Relaxed structures: Mg2BeCd2Te5

Films of Mg2BeCd2Te5 with (11-20) faces were cut to different thicknesses. Each has the bulk's composition, and bare surfaces. Indices refer to the conventional cell of the ordered crystal (R3m). The in-plane lattice was held at the bulk's, and all atoms relaxed.

The (11-20) surface of Mg2BeCd2Te5 (R3m), 4.5 Å film, relaxed in PBE (VASP):
20
Lattice="18.8242 0 0 -1.0782 7.7283 0 0 0 15.2526" pbc="T T F"
Te 12.482 0.273 6.147
Te 4.688 1.462 6.154
Te 7.953 4.821 6.187
Te 15.847 3.591 6.274
Te -0.109 6.312 6.818
Mg 14.867 1.199 7.244
Mg 7.025 2.458 7.301
Be 17.955 4.069 7.29
Cd 10.443 5.584 7.258
Cd 2.553 6.94 7.488
Cd 3.092 3.076 7.765
Be 18.494 0.205 7.963
Cd 10.982 1.72 7.994
Mg 14.328 5.063 8.009
Mg 6.486 6.322 7.952
Te 0.431 2.448 8.434
Te 15.308 7.456 8.979
Te 8.492 0.957 9.066
Te 11.943 4.137 9.106
Te 4.149 5.326 9.099

The (11-20) surface of Mg2BeCd2Te5 (R3m), 6.8 Å film, relaxed in PBE (VASP):
30
Lattice="18.8242 0 0 -1.0782 7.7283 0 0 0 17.5052" pbc="T T F"
Te 12.329 0.474 6.192
Te 4.331 1.908 6.214
Te 15.9 3.558 6.331
Te 7.768 5.004 6.259
Te -0.281 6.378 6.684
Mg 14.955 1.022 6.856
Mg 6.966 2.438 6.884
Cd 10.424 5.612 6.87
Cd 2.419 7.085 6.971
Be 18.047 4.051 7.249
Te 8.464 1.027 8.753
Cd 11.392 1.357 8.753
Te 0.41 2.516 8.753
Cd 3.338 2.837 8.753
Te 11.98 4.174 8.753
Mg 14.812 4.512 8.753
Te 4.049 5.615 8.753
Mg 6.871 5.974 8.753
Te 15.271 7.287 8.753
Be 17.735 7.497 8.753
Be 18.047 4.051 10.257
Cd 2.419 7.085 10.534
Mg 14.955 1.022 10.649
Mg 6.966 2.438 10.621
Cd 10.424 5.612 10.635
Te -0.281 6.378 10.822
Te 15.9 3.558 11.175
Te 7.768 5.004 11.246
Te 12.329 0.474 11.313
Te 4.331 1.908 11.291

The (11-20) surface of Mg2BeCd2Te5 (R3m), 9.0 Å film, relaxed in PBE (VASP):
40
Lattice="18.8242 0 0 -1.0782 7.7283 0 0 0 19.7578" pbc="T T F"
Te 12.394 0.443 6.087
Te 4.328 1.863 6.097
Te 7.736 5.011 6.172
Te 15.928 3.548 6.271
Cd 10.349 5.668 6.928
Te -0.282 6.396 6.857
Mg 14.94 1.073 7.001
Mg 6.875 2.512 6.997
Cd 2.409 7.146 7.159
Be 17.998 4.062 7.349
Cd 11.289 1.452 8.486
Cd 3.227 2.92 8.488
Mg 14.684 4.605 8.526
Mg 6.793 6.048 8.576
Te 8.429 1.071 8.788
Te 0.366 2.548 8.831
Te 11.889 4.233 8.798
Te 4.001 5.64 8.903
Te 15.259 7.328 8.881
Be 17.72 7.58 8.851
Te 4.54 1.776 10.855
Te 15.798 3.464 10.876
Be 18.259 3.716 10.907
Te -0.173 6.412 10.927
Te 12.428 0.369 10.96
Te 7.89 4.935 10.97
Mg 15.223 0.741 11.232
Mg 7.333 2.183 11.182
Cd 10.75 5.316 11.272
Cd 2.688 6.784 11.27
Be 18.537 0.198 12.409
Cd 2.948 3.282 12.598
Cd 10.889 1.804 12.83
Mg 14.401 4.937 12.757
Mg 6.336 6.377 12.761
Te 0.258 2.532 12.901
Te 15.388 7.412 13.486
Te 8.275 1.147 13.586
Te 11.855 4.307 13.671
Te 3.789 5.727 13.661
